Relaxed structures: CrGa2S4

In CrGa2S4, every Cr atom was replaced by Mn, Co or Cu. Each began in the structure of CrGa2S4, and the atoms and the lattice relaxed within its symmetry.

CrGa2S4 (P-3m1), spin-polarized, relaxed in rVV10:
{"group": "P-3m1", "cell": {"a": 3.721, "c": 12.149}, "sites": [["Cr", "1a", 0, 0, 0], ["Ga", "2d", "1/3", "2/3", 0.2922], ["S", "2d", "1/3", "2/3", 0.1025], ["S", "2d", "1/3", "2/3", 0.625]]}

MnGa2S4 (P-3m1), spin-polarized, not the ground state, relaxed in rVV10:
{"group": "P-3m1", "cell": {"a": 3.74, "c": 12.282}, "sites": [["Ga", "2d", "1/3", "2/3", 0.2915], ["Mn", "1a", 0, 0, 0], ["S", "2d", "1/3", "2/3", 0.1095], ["S", "2d", "1/3", "2/3", 0.6259]]}

MnGa2S4 (P-3m1), spin-polarized, not the ground state, relaxed in r2SCAN+rVV10:
{"group": "P-3m1", "cell": {"a": 3.685, "c": 12.251}, "sites": [["Ga", "2d", "1/3", "2/3", 0.2896], ["Mn", "1a", 0, 0, 0], ["S", "2d", "1/3", "2/3", 0.1111], ["S", "2d", "1/3", "2/3", 0.6294]]}

CoGa2S4 (P-3m1), spin-polarized, relaxed in rVV10:
{"group": "P-3m1", "cell": {"a": 3.641, "c": 11.998}, "sites": [["Co", "1a", 0, 0, 0], ["Ga", "2d", "1/3", "2/3", 0.2816], ["S", "2d", "1/3", "2/3", 0.0921], ["S", "2d", "1/3", "2/3", 0.6295]]}

CoGa2S4 (P-3m1), spin-polarized, relaxed in r2SCAN+rVV10:
{"group": "P-3m1", "cell": {"a": 3.582, "c": 11.959}, "sites": [["Co", "1a", 0, 0, 0], ["Ga", "2d", "1/3", "2/3", 0.2792], ["S", "2d", "1/3", "2/3", 0.0933], ["S", "2d", "1/3", "2/3", 0.6334]]}

CuGa2S4 (P-3m1), relaxed in r2SCAN+rVV10:
{"group": "P-3m1", "cell": {"a": 3.607, "c": 12.15}, "sites": [["Cu", "1a", 0, 0, 0], ["Ga", "2d", "1/3", "2/3", 0.2835], ["S", "2d", "1/3", "2/3", 0.1017], ["S", "2d", "1/3", "2/3", 0.6312]]}

CuGa2S4 (P-3m1), held on the lattice of CrGa2S4, relaxed in rVV10:
{"group": "P-3m1", "cell": {"a": 3.721, "c": 12.149}, "sites": [["Cu", "1a", 0, 0, 0], ["Ga", "2d", "1/3", "2/3", 0.2865], ["S", "2d", "1/3", "2/3", 0.1011], ["S", "2d", "1/3", "2/3", 0.6284]]}

CuGa2S4 (P-3m1), held on the lattice of CrGa2S4, relaxed in r2SCAN+rVV10:
{"group": "P-3m1", "cell": {"a": 3.666, "c": 12.153}, "sites": [["Cu", "1a", 0, 0, 0], ["Ga", "2d", "1/3", "2/3", 0.2822], ["S", "2d", "1/3", "2/3", 0.1001], ["S", "2d", "1/3", "2/3", 0.6346]]}
